Relaxed structures: CaCd2P2

In CaCd2P2, one Ca atom in 6 was replaced by Na, K or Sb. All runs used one cell of 30 atoms, in which the atoms and the lattice relaxed.

Na substituting for Ca in CaCd2P2 (P-3m1), 1 in 6, relaxed in PBEsol (VASP):
{"group": "P-31m", "cell": {"a": 7.359, "c": 13.888}, "sites": [["Ca", "1b", 0, 0, 0.5], ["Ca", "2c", "1/3", "2/3", 0], ["Ca", "2d", "1/3", "2/3", 0.5], ["Cd", "6k", 0, 0.33, 0.8212], ["Cd", "6k", 0, 0.3354, 0.318], ["Na", "1a", 0, 0, 0], ["P", "6k", 0, 0.332, 0.6186], ["P", "6k", 0, 0.337, 0.1212]]}

Na substituting for Ca in CaCd2P2 (P-3m1), 1 in 6, relaxed in r2SCAN (VASP):
{"group": "P-31m", "cell": {"a": 7.426, "c": 14.103}, "sites": [["Ca", "1b", 0, 0, 0.5], ["Ca", "2c", "1/3", "2/3", 0], ["Ca", "2d", "1/3", "2/3", 0.5], ["Cd", "6k", 0, 0.3292, 0.1779], ["Cd", "6k", 0, 0.3357, 0.682], ["Na", "1a", 0, 0, 0], ["P", "6k", 0, 0.3319, 0.3802], ["P", "6k", 0, 0.3375, 0.8779]]}

K substituting for Ca in CaCd2P2 (P-3m1), 1 in 6, relaxed in PBEsol (VASP):
{"group": "P-31m", "cell": {"a": 7.378, "c": 14.016}, "sites": [["Ca", "1b", 0, 0, 0.5], ["Ca", "2c", "1/3", "2/3", 0], ["Ca", "2d", "1/3", "2/3", 0.5], ["Cd", "6k", 0, 0.3275, 0.1819], ["Cd", "6k", 0, 0.3367, 0.6799], ["K", "1a", 0, 0, 0], ["P", "6k", 0, 0.3312, 0.3826], ["P", "6k", 0, 0.3421, 0.8744]]}

K substituting for Ca in CaCd2P2 (P-3m1), 1 in 6, relaxed in r2SCAN (VASP):
{"group": "P-31m", "cell": {"a": 7.449, "c": 14.237}, "sites": [["Ca", "1b", 0, 0, 0.5], ["Ca", "2c", "1/3", "2/3", 0], ["Ca", "2d", "1/3", "2/3", 0.5], ["Cd", "6k", 0, 0.3267, 0.8185], ["Cd", "6k", 0, 0.3371, 0.3202], ["K", "1a", 0, 0, 0], ["P", "6k", 0, 0.331, 0.6186], ["P", "6k", 0, 0.3428, 0.1269]]}

Sb substituting for Ca in CaCd2P2 (P-3m1), 1 in 6, relaxed in PBEsol (VASP):
{"group": "P-31m", "cell": {"a": 7.383, "c": 13.812}, "sites": [["Ca", "1b", 0, 0, 0.5], ["Ca", "2c", "1/3", "2/3", 0], ["Ca", "2d", "1/3", "2/3", 0.5], ["Cd", "6k", 0, 0.3311, 0.6816], ["Cd", "6k", 0, 0.3373, 0.1809], ["P", "6k", 0, 0.3252, 0.884], ["P", "6k", 0, 0.3349, 0.3806], ["Sb", "1a", 0, 0, 0]]}

Sb substituting for Ca in CaCd2P2 (P-3m1), 1 in 6, relaxed in r2SCAN (VASP):
{"group": "P-31m", "cell": {"a": 7.451, "c": 14.044}, "sites": [["Ca", "1b", 0, 0, 0.5], ["Ca", "2c", "1/3", "2/3", 0], ["Ca", "2d", "1/3", "2/3", 0.5], ["Cd", "6k", 0, 0.3317, 0.3185], ["Cd", "6k", 0, 0.3358, 0.8196], ["P", "6k", 0, 0.3271, 0.1175], ["P", "6k", 0, 0.3345, 0.6207], ["Sb", "1a", 0, 0, 0]]}
